Relaxed structures: Fe3Co4

The amount of Pd in Fe3Co4 was varied, by putting it in place of one Co atom (site 3 of 4) in cells of 35, 14 and 7 atoms. In each cell the atoms and the lattice relaxed.

Pd substituting for Co (site 3 of 4) in Fe3Co4 (I4mm), 5% Pd, spin-polarized, relaxed in PBEsol (VASP):
{"group": "I4", "cell": {"a": 6.253, "c": 19.68}, "sites": [["Co", "2a", 0, 0, 0.0032], ["Co", "2a", 0, 0, 0.5724], ["Co", "2a", 0, 0, 0.8588], ["Co", "8c", 0.0998, 0.7, 0.3581], ["Co", "8c", 0.1012, 0.6759, 0.0689], ["Co", "8c", 0.1055, 0.7085, 0.4975], ["Co", "8c", 0.1087, 0.7027, 0.6433], ["Fe", "2a", 0, 0, 0.2859], ["Fe", "2a", 0, 0, 0.4275], ["Fe", "2a", 0, 0, 0.7136], ["Fe", "8c", 0.0952, 0.6996, 0.93], ["Fe", "8c", 0.1003, 0.6924, 0.215], ["Fe", "8c", 0.1019, 0.7013, 0.7872], ["Pd", "2a", 0, 0, 0.1382]]}

Pd substituting for Co (site 3 of 4) in Fe3Co4 (I4mm), 12.5% Pd, spin-polarized, relaxed in PBEsol (VASP):
14
Lattice="2.7798 2.7798 0 2.7805 -2.7805 0 -1.3899 -1.3899 -10.1596" pbc="T T T"
Co 1.39 -1.39 -10.078
Co 1.39 1.39 -10.09
Fe 0 0 -8.705
Fe 2.78 0 -8.706
Co 1.39 -1.39 -7.3
Co 1.39 1.39 -7.302
Fe 0 0 -5.888
Fe 2.78 0 -5.875
Fe 1.39 -1.39 -4.453
Fe 1.39 1.39 -4.454
Pd 0 0 -2.893
Co 2.78 0 -2.918
Co 1.39 -1.39 -1.307
Co 1.39 1.39 -1.306

Pd substituting for Co (site 3 of 4) in Fe3Co4 (I4mm), 25% Pd, spin-polarized, relaxed in PBEsol (VASP):
7
Lattice="0 -2.7645 0 2.7645 0 0 1.3822 1.3822 10.5605" pbc="T T T"
Co 2.764 0 0.142
Fe 1.382 -1.382 1.539
Co 2.764 0 2.944
Fe 1.382 -1.382 4.375
Fe 2.764 0 5.823
Pd 1.382 -1.382 7.548
Co 2.764 0 9.311
